Relaxed structures: TiNiGe2

In TiNiGe2, every Ni atom was replaced by Co, Pd or Ir. Each began in the structure of TiNiGe2, and the atoms and the lattice relaxed within its symmetry.

TiIrGe2 (Pmn21), held on the lattice of TiNiGe2, relaxed in PBEsol (GPAW):
{"group": "Pmn2_1", "cell": {"a": 3.876, "b": 5.759, "c": 5.128}, "sites": [["Ge", "2a", 0, 0.3428, 0.1569], ["Ge", "2a", 0, 0.8136, 0.3426], ["Ir", "2a", 0, 0.3896, 0.6531], ["Ti", "2a", 0, 0.9007, 0.8475]]}
